Relaxed structures from a DFT study of interstitial Zn in Si2ON2 (Cmc21)

They can include metastable forms and reference structures, such as a clean host or a free molecule. Learned potentials proposed many of the starting structures, and made any amorphous part.

A periodic cell (N32O16Si32Zn, charge +2), relaxed in r2SCAN:
81
Lattice="8.8846 -5.5009 0 -8.8846 -5.5009 0 0 -5.5009 -9.712" pbc="T T T"
Zn 0.002 -12.873 -9.606
O 0.003 -15.053 -9.547
O 0.003 -9.841 -9.47
O -4.466 -12.531 -9.437
O 4.472 -12.531 -9.436
N -2.528 -14.439 -8.958
N 2.533 -14.439 -8.958
N -1.79 -11.784 -9.022
N 1.795 -11.784 -9.021
N -7.021 -11.676 -8.971
N 7.026 -11.677 -8.972
N -2.512 -8.947 -8.964
N 2.517 -8.946 -8.964
Si -1.581 -11.853 -7.253
Si 1.585 -11.853 -7.252
Si -5.987 -9.096 -7.27
Si -2.859 -9.078 -7.279
Si 2.864 -9.077 -7.28
Si 5.992 -9.096 -7.271
Si -1.556 -6.324 -7.273
Si 1.561 -6.324 -7.273
O 0.002 -12.253 -7.099
O -4.422 -9.433 -7.033
O 4.426 -9.433 -7.032
O 0.002 -6.656 -6.994
N -1.916 -10.33 -6.555
N 1.921 -10.329 -6.556
N -2.538 -13.07 -6.538
N 2.542 -13.069 -6.538
N -6.943 -10.314 -6.529
N 6.948 -10.314 -6.529
N -2.495 -7.565 -6.542
N 2.501 -7.565 -6.541
Si -1.567 -10.183 -4.863
Si 1.572 -10.184 -4.863
Si -5.979 -7.421 -4.851
Si -2.849 -7.422 -4.862
Si 2.854 -7.423 -4.861
Si 5.984 -7.422 -4.851
Si -1.56 -4.66 -4.853
Si 1.566 -4.66 -4.853
O 0.003 -9.858 -4.619
O -4.413 -7.078 -4.595
O 4.418 -7.079 -4.594
O 0.003 -4.306 -4.6
N -1.948 -11.693 -4.115
N 1.952 -11.692 -4.114
N -6.36 -8.939 -4.109
N -2.494 -8.941 -4.118
N 2.498 -8.941 -4.118
N 6.366 -8.94 -4.108
N -1.882 -6.199 -4.102
N 1.888 -6.198 -4.101
Si -2.873 -9.103 -2.454
Si 2.878 -9.102 -2.453
Si -7.315 -6.343 -2.444
Si -1.59 -6.333 -2.428
Si 1.596 -6.333 -2.428
Si 7.319 -6.343 -2.445
Si -2.879 -3.577 -2.437
Si 2.884 -3.576 -2.437
O 0.002 -12.165 -2.186
O -4.437 -9.415 -2.165
O 4.441 -9.416 -2.167
O 0.002 -6.7 -1.988
N -1.933 -10.326 -1.686
N 1.938 -10.326 -1.687
N -6.383 -7.573 -1.673
N -2.498 -7.59 -1.673
N 2.503 -7.589 -1.672
N 6.388 -7.573 -1.673
N -1.944 -4.824 -1.681
N 1.949 -4.824 -1.681
Si -2.937 -7.448 -0.019
Si 2.942 -7.447 -0.019
Si -7.29 -4.655 -0.023
Si 7.295 -4.655 -0.022
Si -1.567 -4.645 -0.022
Si 1.572 -4.644 -0.022
Si -2.837 -1.907 -0.002
Si 2.841 -1.907 -0.002

A periodic cell (N32O16Si32Zn), relaxed in r2SCAN:
81
Lattice="8.8846 -5.5009 0 -8.8846 -5.5009 0 0 -5.5009 -9.712" pbc="T T T"
Si -2.863 -12.933 -9.704
Si 2.853 -12.932 -9.705
Si -7.301 -10.219 -9.682
Si -1.591 -10.175 -9.694
Si 1.581 -10.174 -9.694
Si 7.293 -10.22 -9.683
Si -2.891 -7.441 -9.701
Si 2.881 -7.44 -9.7
O -4.434 -12.656 -9.472
O 4.425 -12.656 -9.472
O -0.005 -9.913 -9.445
O -0.004 -15.681 -9.331
N -2.486 -14.445 -8.945
N 2.478 -14.444 -8.944
N -6.857 -11.694 -8.921
N 6.847 -11.694 -8.922
N -2.039 -11.645 -8.907
N 2.031 -11.644 -8.906
N -2.488 -8.93 -8.936
N 2.478 -8.929 -8.936
Si -1.595 -11.809 -7.256
Si 1.586 -11.808 -7.256
Si -6.03 -9.08 -7.271
Si -2.88 -9.077 -7.268
Si 2.871 -9.076 -7.268
Si 6.02 -9.08 -7.271
Si -1.583 -6.339 -7.276
Si 1.574 -6.339 -7.275
O -0.005 -12.103 -7.055
O -0.005 -6.679 -7.064
O -4.455 -9.395 -7.029
O 4.446 -9.395 -7.031
N -2.477 -13.078 -6.508
N 2.468 -13.077 -6.508
N -6.954 -10.321 -6.526
N -1.96 -10.309 -6.496
N 1.951 -10.309 -6.496
N 6.944 -10.322 -6.526
N -2.508 -7.573 -6.509
N 2.497 -7.573 -6.509
Si -1.582 -4.675 -4.856
Si 1.573 -4.675 -4.855
Si -1.576 -10.159 -4.831
Si 1.567 -10.159 -4.83
Si -6.045 -7.423 -4.838
Si -2.902 -7.423 -4.848
Si 2.893 -7.422 -4.848
Si 6.036 -7.422 -4.838
O -0.004 -9.825 -4.59
O -4.473 -7.112 -4.604
O 4.465 -7.111 -4.605
O -0.005 -4.386 -4.601
N -1.937 -11.675 -4.081
N 1.928 -11.675 -4.08
N -6.414 -8.927 -4.084
N -2.507 -8.924 -4.082
N 2.499 -8.923 -4.081
N 6.404 -8.927 -4.084
N -2.019 -6.159 -4.106
N 2.01 -6.159 -4.105
Si -1.601 -6.311 -2.457
Si 1.591 -6.311 -2.457
Si -2.877 -9.075 -2.413
Si 2.867 -9.075 -2.412
O -0.005 -6.602 -2.407
Si -7.32 -6.327 -2.408
Si 7.311 -6.327 -2.408
Si -2.87 -3.576 -2.418
Si 2.86 -3.576 -2.417
O -0.005 -12.162 -2.157
O -4.45 -9.405 -2.17
O 4.441 -9.407 -2.169
N -1.941 -10.312 -1.652
N 1.931 -10.312 -1.652
N -6.392 -7.569 -1.659
N -2.513 -7.55 -1.677
N 6.382 -7.569 -1.66
N 2.504 -7.55 -1.678
N -1.945 -4.819 -1.658
N 1.936 -4.819 -1.657
Zn -0.003 -7.695 -0.105

A periodic cell (N32O16Si32Zn, charge -2), relaxed in r2SCAN:
81
Lattice="8.8846 -5.5009 0 -8.8846 -5.5009 0 0 -5.5009 -9.712" pbc="T T T"
Si -2.822 -12.914 -9.703
Si 2.817 -12.914 -9.703
Si -7.296 -10.211 -9.704
Si -1.595 -10.191 -9.707
Si 1.584 -10.191 -9.708
Si 7.292 -10.209 -9.704
O -4.416 -12.661 -9.514
O 4.409 -12.655 -9.508
O -0.005 -9.849 -9.542
O -0.002 -15.75 -9.381
Zn -0.006 -13.078 -9.256
N -2.515 -14.462 -8.967
N 2.506 -14.461 -8.968
N -2.499 -8.935 -8.959
N 2.489 -8.935 -8.959
N -6.835 -11.691 -8.945
N 6.832 -11.692 -8.945
N -2.014 -11.639 -8.916
N 2.002 -11.64 -8.92
Si -6.036 -9.051 -7.285
Si -2.855 -9.118 -7.281
Si 2.843 -9.118 -7.281
Si 6.025 -9.053 -7.285
Si -1.592 -6.342 -7.304
Si 1.585 -6.342 -7.305
Si -1.196 -11.855 -7.191
Si 1.184 -11.855 -7.195
O -0.004 -6.661 -7.111
O -4.453 -9.36 -7.023
O 4.441 -9.364 -7.025
N -2.383 -13.079 -6.551
N 2.37 -13.076 -6.552
N -6.938 -10.332 -6.544
N -1.891 -10.311 -6.535
N 1.879 -10.312 -6.536
N 6.929 -10.333 -6.543
N -2.485 -7.587 -6.537
N 2.477 -7.587 -6.537
O -0.007 -12.009 -5.918
Si -1.533 -10.183 -4.866
Si 1.522 -10.182 -4.867
Si -6.079 -7.411 -4.904
Si -2.9 -7.444 -4.883
Si 2.891 -7.446 -4.883
Si 6.07 -7.413 -4.902
Si -1.587 -4.686 -4.876
Si 1.58 -4.685 -4.876
O 4.474 -7.151 -4.697
O -4.483 -7.145 -4.7
O -0.003 -4.432 -4.622
O -0.005 -9.752 -4.471
N -2.011 -11.647 -4.068
N 2 -11.647 -4.069
N -6.431 -8.918 -4.11
N -2.502 -8.934 -4.114
N 2.49 -8.934 -4.112
N 6.425 -8.919 -4.108
N -2.025 -6.172 -4.118
N 2.019 -6.172 -4.119
Si -1.599 -6.32 -2.461
Si 1.589 -6.319 -2.462
Si -2.865 -9.072 -2.444
Si 2.856 -9.071 -2.442
O -0.005 -6.592 -2.361
Si -7.308 -6.321 -2.431
Si 7.298 -6.32 -2.43
Si -2.867 -3.571 -2.445
Si 2.858 -3.572 -2.446
O -0.005 -12.154 -2.217
O -4.448 -9.393 -2.216
O 4.438 -9.392 -2.217
N -1.946 -10.311 -1.667
N 1.938 -10.313 -1.668
N -6.399 -7.574 -1.672
N -2.504 -7.56 -1.693
N 2.495 -7.558 -1.692
N 6.389 -7.573 -1.671
N -1.965 -4.82 -1.684
N 1.954 -4.82 -1.685
Si -2.906 -1.946 -0.002
Si 2.899 -1.947 -0.003

A periodic cell (N32O16Si32Zn, charge -4), relaxed in r2SCAN:
81
Lattice="8.8846 -5.5009 0 -8.8846 -5.5009 0 0 -5.5009 -9.712" pbc="T T T"
Si -2.891 -12.941 -9.656
Si -1.579 -10.29 -9.669
Si -2.902 -7.52 -9.664
Si 2.812 -7.353 -9.708
Si 7.194 -10.278 -9.62
O -4.474 -12.667 -9.482
O 4.436 -12.599 -9.515
O -0.04 -9.78 -9.398
O -0.134 -15.811 -9.21
N 2.628 -14.424 -8.962
N 1.948 -11.65 -8.974
N -6.919 -11.581 -9.016
N 2.453 -8.917 -9.005
N 6.784 -11.763 -8.858
N -2.536 -9.015 -8.911
N 6.348 -8.978 -8.905
N -2.047 -11.711 -8.835
Si 1.575 -6.266 -7.392
Si 2.814 -9.074 -7.326
Si -5.998 -9.02 -7.295
Si -1.173 -11.908 -7.179
Si 1.164 -11.862 -7.21
Si -2.841 -9.155 -7.218
Si 6.02 -9.095 -7.223
Si -1.588 -6.387 -7.229
O 0.008 -6.648 -7.053
O 4.412 -9.356 -7.03
O -4.437 -9.361 -6.923
N 2.413 -13.026 -6.568
N -6.951 -10.271 -6.583
N 1.845 -10.275 -6.569
N 2.497 -7.523 -6.594
N -2.317 -13.146 -6.505
N -1.89 -10.368 -6.488
N 6.875 -10.396 -6.463
N -2.438 -7.646 -6.446
O 0.018 -12.042 -5.88
Si 1.526 -10.138 -4.886
Si 6.144 -7.471 -4.865
Si -6.073 -7.366 -4.907
Si 2.951 -7.396 -4.946
Si 1.614 -4.653 -4.91
Si -1.54 -10.208 -4.819
Si -2.867 -7.449 -4.776
Si -1.583 -4.785 -4.784
O -4.472 -7.168 -4.685
O 4.548 -7.228 -4.75
O 0.018 -4.505 -4.651
O -0.01 -9.753 -4.47
N 2.499 -8.871 -4.162
N 2.258 -6.05 -4.157
N 2.026 -11.586 -4.07
N -6.482 -8.847 -4.115
N -1.997 -11.68 -4.018
N -2.525 -8.987 -4.049
N 6.494 -8.951 -4.049
N -2.049 -6.201 -3.968
O 0.141 -6.821 -3.051
Si 1.619 -6.314 -2.563
Si 2.867 -9.032 -2.483
Si 2.794 -3.531 -2.451
Si -2.927 -9.108 -2.385
Si 7.289 -6.356 -2.375
Si -7.304 -6.238 -2.417
Si -2.834 -3.641 -2.405
O 4.444 -9.401 -2.251
O 0 -12.115 -2.2
O -4.524 -9.436 -2.209
Si -1.296 -6.451 -2.214
N 1.883 -10.21 -1.71
N -6.405 -7.518 -1.687
N 2.588 -7.489 -1.734
N 1.826 -4.778 -1.734
N -2.03 -10.377 -1.592
N -2.549 -7.627 -1.635
N 6.418 -7.632 -1.618
N -1.928 -4.861 -1.637
Zn 0.106 -7.5 -0.432
Si 1.288 -9.714 -0.093
Si 2.853 -7.383 -0.002
Si 1.511 -4.685 -0.022

A periodic cell (N32O16Si32Zn, charge -3, atomic moments summing to 0.3 μB), relaxed in r2SCAN:
81
Lattice="8.8846 -5.5009 0 -8.8846 -5.5009 0 0 -5.5009 -9.712" pbc="T T T"
Si -7.317 -10.191 -9.701
Si -1.58 -10.183 -9.709
Si 1.572 -10.184 -9.71
Si 7.306 -10.192 -9.701
Si -2.923 -7.447 -9.707
Si 2.913 -7.447 -9.708
O -0.004 -9.762 -9.634
O -4.398 -12.657 -9.521
O 4.388 -12.66 -9.518
O -0.006 -15.895 -9.324
Zn -0.003 -13.25 -9.169
N -2.523 -14.46 -8.963
N 2.515 -14.462 -8.963
N -2.51 -8.939 -8.953
N 2.503 -8.94 -8.953
N -6.804 -11.68 -8.942
N -1.961 -11.652 -8.944
N 1.953 -11.652 -8.944
N 6.792 -11.679 -8.941
Si -2.861 -9.12 -7.269
Si 2.852 -9.121 -7.27
Si -6.048 -9.03 -7.276
Si 6.04 -9.028 -7.277
Si -1.596 -6.336 -7.311
Si 1.586 -6.336 -7.312
Si -1.13 -11.84 -7.23
Si 1.121 -11.84 -7.229
O -0.005 -6.668 -7.115
O -4.462 -9.345 -7.016
O 4.454 -9.343 -7.017
N -2.381 -13.055 -6.549
N 2.372 -13.056 -6.549
N -6.944 -10.326 -6.544
N -1.924 -10.318 -6.525
N 1.916 -10.321 -6.526
N 6.934 -10.325 -6.544
N -2.488 -7.58 -6.537
N 2.477 -7.581 -6.538
O -0.005 -11.974 -5.857
Si -1.521 -10.197 -4.879
Si 1.512 -10.198 -4.879
Si -6.082 -7.406 -4.91
Si -2.897 -7.448 -4.881
Si 2.888 -7.449 -4.882
Si 6.073 -7.405 -4.909
Si -1.589 -4.682 -4.877
Si 1.581 -4.683 -4.877
O -4.481 -7.159 -4.686
O 4.471 -7.16 -4.688
O -0.004 -4.442 -4.617
O -0.004 -9.731 -4.467
N -2.021 -11.644 -4.057
N 2.011 -11.646 -4.058
N -6.438 -8.915 -4.107
N -2.488 -8.934 -4.115
N 2.48 -8.936 -4.116
N 6.429 -8.914 -4.106
N -2.035 -6.166 -4.12
N 2.026 -6.168 -4.12
Si -2.855 -9.073 -2.451
Si 2.845 -9.075 -2.451
Si -1.601 -6.317 -2.463
Si 1.592 -6.317 -2.463
O -0.005 -6.571 -2.384
Si -7.306 -6.322 -2.426
Si 7.295 -6.322 -2.425
Si -2.872 -3.571 -2.446
Si 2.863 -3.571 -2.446
O -0.005 -12.157 -2.22
O -4.44 -9.393 -2.229
O 4.431 -9.395 -2.229
N -1.942 -10.312 -1.663
N 1.931 -10.313 -1.664
N -6.396 -7.575 -1.665
N -2.507 -7.559 -1.706
N 2.5 -7.56 -1.708
N 6.384 -7.574 -1.665
N -1.981 -4.824 -1.685
N 1.973 -4.825 -1.686
Si -2.8 -7.415 0
Si 2.789 -7.417 -0.001

A periodic cell (N32O16Si32Zn, charge -1, atomic moments summing to 0.5 μB), relaxed in r2SCAN:
81
Lattice="8.8846 -5.5009 0 -8.8846 -5.5009 0 0 -5.5009 -9.712" pbc="T T T"
O -4.443 -12.636 -9.497
O 4.434 -12.634 -9.496
O -0.004 -9.887 -9.498
O -0.004 -15.547 -9.437
N -2.488 -14.442 -8.969
N 2.48 -14.442 -8.969
Zn -0.005 -13.045 -9.017
N -6.893 -11.696 -8.956
N 6.885 -11.695 -8.957
N -2.495 -8.934 -8.964
N 2.486 -8.934 -8.964
N 2.002 -11.65 -8.932
N -2.011 -11.65 -8.931
Si -6.033 -9.068 -7.288
Si -2.864 -9.112 -7.29
Si 2.854 -9.113 -7.29
Si 6.024 -9.067 -7.288
Si -1.587 -6.345 -7.297
Si 1.577 -6.345 -7.297
Si -1.318 -11.882 -7.201
Si 1.307 -11.883 -7.202
O -4.455 -9.384 -7.052
O 4.445 -9.383 -7.053
O -0.005 -6.662 -7.088
N -2.434 -13.087 -6.538
N 2.424 -13.087 -6.538
N -6.941 -10.335 -6.543
N -1.917 -10.322 -6.547
N 1.908 -10.324 -6.548
N 6.931 -10.334 -6.543
N -2.496 -7.587 -6.541
N 2.486 -7.587 -6.541
O -0.005 -11.944 -6.101
Si -1.541 -10.178 -4.876
Si 1.531 -10.178 -4.876
Si -6.053 -7.42 -4.882
Si -2.889 -7.442 -4.878
Si 2.88 -7.443 -4.878
Si 6.044 -7.42 -4.881
Si -1.583 -4.684 -4.872
Si 1.575 -4.684 -4.872
O -4.467 -7.128 -4.663
O 4.458 -7.129 -4.663
O -0.004 -4.399 -4.621
O -0.004 -9.759 -4.512
N -1.981 -11.662 -4.09
N 1.971 -11.663 -4.09
N -6.412 -8.932 -4.109
N -2.506 -8.94 -4.116
N 2.497 -8.941 -4.115
N 6.405 -8.931 -4.108
N -1.99 -6.183 -4.117
N 1.981 -6.184 -4.117
Si -1.59 -6.328 -2.453
Si 1.581 -6.328 -2.453
Si -2.873 -9.078 -2.446
Si 2.864 -9.079 -2.446
Si -7.312 -6.325 -2.442
Si 7.302 -6.325 -2.441
Si -2.868 -3.577 -2.442
Si 2.859 -3.578 -2.442
O -0.005 -6.627 -2.275
O -0.005 -12.146 -2.203
O -4.45 -9.397 -2.201
O 4.441 -9.397 -2.201
N -1.958 -10.321 -1.676
N 1.949 -10.322 -1.675
N -6.403 -7.575 -1.68
N -2.504 -7.568 -1.686
N 2.494 -7.568 -1.686
N 6.393 -7.575 -1.68
N -1.956 -4.824 -1.684
N 1.946 -4.824 -1.685
Si -2.863 -7.413 0
Si 2.854 -7.413 -0.001
Si -7.293 -4.709 -0.007
Si -1.595 -4.685 -0.002
Si 1.585 -4.685 -0.002
Si 7.285 -4.709 -0.007
Si -2.882 -1.942 -0.011
Si 2.873 -1.943 -0.011

A periodic cell (N32O16Si32Zn, charge +1, atomic moments summing to 0.7 μB), relaxed in r2SCAN:
81
Lattice="8.8846 -5.5009 0 -8.8846 -5.5009 0 0 -5.5009 -9.712" pbc="T T T"
Zn -0.004 -13.009 -9.651
Si -2.896 -12.942 -9.711
Si 2.887 -12.942 -9.71
Si -7.294 -10.213 -9.702
Si 7.285 -10.213 -9.702
Si -2.877 -7.435 -9.704
Si 2.868 -7.434 -9.704
O -0.004 -9.869 -9.467
O -0.004 -15.422 -9.422
O -4.447 -12.592 -9.446
O 4.439 -12.592 -9.445
N -1.922 -11.703 -8.955
N 1.914 -11.703 -8.954
N -2.496 -14.444 -8.949
N 2.487 -14.444 -8.949
N -6.933 -11.704 -8.938
N 6.925 -11.704 -8.939
N -2.514 -8.945 -8.944
N 2.506 -8.945 -8.945
Si -6.023 -9.091 -7.269
Si -2.883 -9.08 -7.268
Si 2.873 -9.079 -7.268
Si 6.014 -9.091 -7.268
Si -1.575 -6.34 -7.267
Si 1.565 -6.34 -7.267
Si -1.593 -11.825 -7.246
Si 1.584 -11.825 -7.246
O -0.005 -12.155 -7.052
O -4.453 -9.416 -7.034
O 4.443 -9.417 -7.034
O -0.005 -6.676 -7.034
N -2.507 -13.076 -6.519
N 2.497 -13.076 -6.518
N -6.959 -10.322 -6.523
N -1.955 -10.319 -6.516
N 1.946 -10.319 -6.516
N 6.95 -10.322 -6.522
N -2.51 -7.573 -6.519
N 2.501 -7.573 -6.518
Si -1.577 -10.174 -4.841
Si 1.567 -10.174 -4.841
Si -6.016 -7.424 -4.841
Si -2.878 -7.428 -4.848
Si 2.869 -7.427 -4.848
Si 6.007 -7.425 -4.842
Si -1.574 -4.668 -4.849
Si 1.565 -4.668 -4.849
O -0.004 -9.844 -4.607
O -4.446 -7.096 -4.593
O 4.437 -7.095 -4.593
O -0.004 -4.348 -4.585
N -1.944 -11.689 -4.093
N 1.935 -11.689 -4.093
N -6.386 -8.936 -4.094
N -2.502 -8.935 -4.09
N 2.493 -8.935 -4.091
N 6.377 -8.936 -4.093
N -1.949 -6.183 -4.102
N 1.94 -6.183 -4.101
Si -2.87 -9.091 -2.423
Si 2.861 -9.09 -2.424
Si -7.321 -6.341 -2.421
Si -1.6 -6.317 -2.439
Si 1.591 -6.318 -2.439
Si 7.311 -6.341 -2.421
Si -2.885 -3.578 -2.424
Si 2.876 -3.578 -2.425
O -0.005 -12.168 -2.163
O -4.44 -9.404 -2.161
O 4.43 -9.404 -2.16
O -0.005 -6.639 -2.172
N -1.945 -10.329 -1.663
N 1.936 -10.329 -1.663
N -6.387 -7.575 -1.663
N -2.495 -7.573 -1.665
N 2.486 -7.573 -1.665
N 6.378 -7.575 -1.663
N -1.961 -4.821 -1.665
N 1.952 -4.822 -1.665
Si -1.585 -4.656 0
Si 1.576 -4.657 0

A periodic cell (N32O16Si32Zn, charge -1, atomic moments summing to 0.5 μB), relaxed in r2SCAN:
81
Lattice="8.8846 -5.5009 0 -8.8846 -5.5009 0 0 -5.5009 -9.712" pbc="T T T"
O -0.015 -9.948 -9.59
O -0.011 -15.308 -9.541
O -4.475 -12.642 -9.49
O 4.447 -12.637 -9.501
N -2.518 -14.465 -8.98
N 2.497 -14.467 -8.981
N -6.992 -11.705 -8.957
N -1.985 -11.715 -8.978
N 1.955 -11.718 -8.979
N 6.964 -11.702 -8.955
N -2.492 -8.963 -8.977
N 2.461 -8.964 -8.979
Zn -0.012 -8.504 -7.855
Si -1.602 -11.856 -7.307
Si 1.572 -11.857 -7.308
Si -6.045 -9.127 -7.301
Si -2.883 -9.066 -7.293
Si 2.855 -9.068 -7.295
Si 6.017 -9.126 -7.301
Si -1.286 -6.37 -7.228
Si 1.258 -6.373 -7.23
O -0.015 -12.146 -7.093
O -4.454 -9.393 -7.057
O 4.426 -9.397 -7.064
N -2.51 -13.095 -6.555
N 2.478 -13.096 -6.556
N -6.988 -10.329 -6.559
N 1.952 -10.348 -6.551
N 6.961 -10.326 -6.558
N -2.458 -7.572 -6.557
N 2.432 -7.574 -6.559
N -1.98 -10.347 -6.55
O -0.013 -6.423 -6.041
Si -1.596 -10.202 -4.877
Si 1.569 -10.204 -4.877
Si -6.019 -7.46 -4.887
Si 5.991 -7.458 -4.886
Si -2.857 -7.428 -4.897
Si 2.829 -7.43 -4.898
Si -1.541 -4.695 -4.89
Si 1.513 -4.697 -4.891
O -4.443 -7.145 -4.662
O 4.415 -7.143 -4.661
O -0.013 -9.914 -4.649
O -0.013 -4.257 -4.501
N -1.985 -11.705 -4.121
N 1.958 -11.707 -4.122
N -6.397 -8.958 -4.131
N 6.371 -8.956 -4.13
N -2.485 -8.942 -4.121
N 2.458 -8.944 -4.122
N -1.995 -6.177 -4.104
N 1.965 -6.18 -4.105
Si -2.87 -9.1 -2.453
Si 2.84 -9.098 -2.454
Si -7.318 -6.354 -2.452
Si 7.293 -6.353 -2.451
Si -1.599 -6.348 -2.46
Si 1.566 -6.348 -2.461
Si -2.892 -3.592 -2.466
Si 2.864 -3.596 -2.466
O -0.012 -12.169 -2.236
O -4.446 -9.413 -2.22
O 4.417 -9.401 -2.219
O -0.017 -6.642 -2.215
N 1.941 -10.351 -1.692
N -1.966 -10.349 -1.691
N -6.411 -7.6 -1.689
N -2.503 -7.596 -1.688
N 2.468 -7.597 -1.688
N 6.388 -7.598 -1.687
N -2.003 -4.851 -1.7
N 1.97 -4.852 -1.701
Si -2.903 -7.467 -0.021
Si 2.874 -7.467 -0.022
Si -7.33 -4.71 -0.009
Si -1.632 -4.729 -0.049
Si 1.6 -4.73 -0.049
Si 7.307 -4.708 -0.008
Si -2.846 -1.919 0
Si 2.819 -1.922 -0.001

A periodic cell (N32O16Si32Zn, charge -1, atomic moments summing to 0.4 μB), relaxed in r2SCAN:
81
Lattice="8.8846 -5.5009 0 -8.8846 -5.5009 0 0 -5.5009 -9.712" pbc="T T T"
Si 2.893 -12.956 -9.674
Si -7.318 -10.198 -9.677
Si 1.62 -10.197 -9.701
Si -2.846 -7.473 -9.703
Si 3.043 -7.419 -9.605
O -0.015 -15.344 -9.456
O 0.037 -9.864 -9.489
O 4.471 -12.638 -9.437
N -2.554 -14.461 -8.976
N -1.859 -11.75 -8.983
N 6.961 -11.72 -8.962
N -2.486 -8.993 -8.954
N 2.514 -14.463 -8.915
N -6.955 -11.705 -8.941
N 1.963 -11.716 -8.935
N 2.567 -8.99 -8.948
Zn -4.444 -11.848 -7.651
Si -1.553 -11.853 -7.29
Si 1.591 -11.821 -7.257
Si -2.855 -9.113 -7.27
Si 2.924 -9.063 -7.279
Si 6.018 -9.105 -7.285
Si -1.543 -6.349 -7.289
Si 1.597 -6.339 -7.261
Si -6.008 -9.064 -7.235
O 0.02 -12.13 -7.027
O 0.024 -6.624 -7.033
O 4.472 -9.462 -6.915
O -4.429 -9.123 -6.876
N -2.388 -13.141 -6.499
N 2.444 -13.077 -6.476
N -6.897 -10.334 -6.492
N -1.903 -10.342 -6.528
N 1.99 -10.327 -6.504
N 6.965 -10.345 -6.539
N -2.404 -7.607 -6.527
N 2.404 -7.628 -6.446
Si -1.536 -10.217 -4.858
Si -2.828 -7.46 -4.872
Si -1.529 -4.712 -4.868
Si 1.614 -10.202 -4.83
Si 2.883 -7.468 -4.82
Si 6.063 -7.483 -4.847
Si -5.985 -7.432 -4.827
Si 1.629 -4.685 -4.818
O 0.032 -9.903 -4.584
O 4.478 -7.187 -4.644
O -4.399 -7.11 -4.629
O 0.043 -4.393 -4.599
N -1.933 -11.723 -4.096
N -2.468 -8.978 -4.124
N 6.43 -8.986 -4.086
N -6.356 -8.936 -4.059
N -1.889 -6.225 -4.115
N 2.042 -6.184 -4.065
N 1.998 -11.696 -4.046
N 2.512 -8.96 -4.048
Si -1.471 -6.373 -2.453
Si -2.807 -9.109 -2.448
Si 2.895 -9.128 -2.386
Si -7.288 -6.374 -2.37
Si 7.319 -6.378 -2.424
Si 1.679 -6.339 -2.403
Si -2.842 -3.645 -2.42
Si 2.901 -3.553 -2.375
O 0.005 -12.167 -2.193
O 4.471 -9.462 -2.175
O -4.39 -9.337 -2.189
O 0.105 -6.621 -2.209
N -1.96 -10.388 -1.67
N -2.233 -7.688 -1.698
N 6.409 -7.631 -1.666
N -1.909 -4.882 -1.677
N 1.952 -10.345 -1.632
N -6.462 -7.627 -1.58
N 2.551 -7.609 -1.638
N 2.048 -4.856 -1.641
O -4.328 -6.972 -0.463
Si -2.811 -7.442 -0.094
Si -1.532 -4.718 -0.006
Si 7.301 -4.699 -0.005

A periodic cell (N32O16Si32Zn, charge -2), relaxed in r2SCAN:
81
Lattice="8.8846 -5.5009 0 -8.8846 -5.5009 0 0 -5.5009 -9.712" pbc="T T T"
Si 2.908 -12.949 -9.701
Si -7.215 -10.147 -9.701
O -4.425 -12.671 -9.581
O 4.472 -12.488 -9.57
O 0.068 -15.329 -9.507
O 0.014 -9.843 -9.492
N -2.435 -14.407 -8.984
N -6.922 -11.692 -8.958
N -1.941 -11.652 -8.995
N 1.943 -11.703 -8.976
N 6.981 -11.657 -8.992
N -6.247 -8.958 -8.953
N -2.502 -8.89 -9.014
N 2.499 -8.937 -8.961
Zn -4.444 -11.356 -7.462
Si 1.598 -11.833 -7.291
Si -1.585 -11.726 -7.305
Si 2.866 -9.064 -7.291
Si -3.202 -8.997 -7.344
Si 6.054 -9.043 -7.316
Si -1.583 -6.321 -7.303
Si 1.588 -6.257 -7.274
Si -5.568 -9.042 -7.17
O -0.011 -12.017 -7.053
O 4.466 -9.307 -7.09
O 0.005 -6.578 -7.047
N 2.535 -13.027 -6.591
N 1.986 -10.311 -6.554
N 6.936 -10.293 -6.564
N -2.059 -10.228 -6.571
N -2.549 -7.51 -6.561
N -2.437 -13.044 -6.549
N -6.842 -10.278 -6.537
N 2.45 -7.571 -6.524
O -4.698 -8.931 -5.626
Si -5.767 -7.593 -4.956
Si 1.615 -10.243 -4.876
Si -1.582 -10.114 -4.921
Si -2.913 -7.399 -4.882
Si 2.855 -7.44 -4.857
Si 6.042 -7.406 -4.88
Si -1.548 -4.672 -4.898
Si 1.617 -4.646 -4.879
O 0.02 -9.905 -4.706
O 4.45 -7.154 -4.654
O 0.021 -4.381 -4.695
O -4.379 -6.858 -4.392
N 2.028 -11.73 -4.153
N -1.971 -11.628 -4.139
N -2.4 -8.863 -4.094
N 2.482 -8.944 -4.107
N 6.442 -8.908 -4.132
N -1.894 -6.169 -4.142
N 1.988 -6.17 -4.098
N -6.537 -8.879 -4.014
Si -2.839 -9.042 -2.464
Si -7.261 -6.338 -2.506
Si -1.535 -6.302 -2.477
Si 7.338 -6.283 -2.479
Si -2.829 -3.55 -2.464
Si 2.889 -9.091 -2.442
Si 1.616 -6.328 -2.429
Si 2.856 -3.565 -2.431
O 0.025 -12.102 -2.26
O -4.424 -9.352 -2.248
O 4.481 -9.366 -2.236
O 0.034 -6.626 -2.201
N -1.925 -10.289 -1.693
N 2.006 -10.346 -1.681
N -6.417 -7.579 -1.661
N 2.507 -7.589 -1.676
N -2.443 -7.544 -1.7
N 6.429 -7.534 -1.724
N -1.912 -4.793 -1.709
N 1.999 -4.838 -1.653
Si -2.821 -7.414 -0.048
Si 1.587 -4.694 0
Si 7.378 -4.654 -0.027
Si -1.574 -4.621 -0.023
Si -2.846 -1.888 -0.047
Si 2.85 -1.936 -0.02
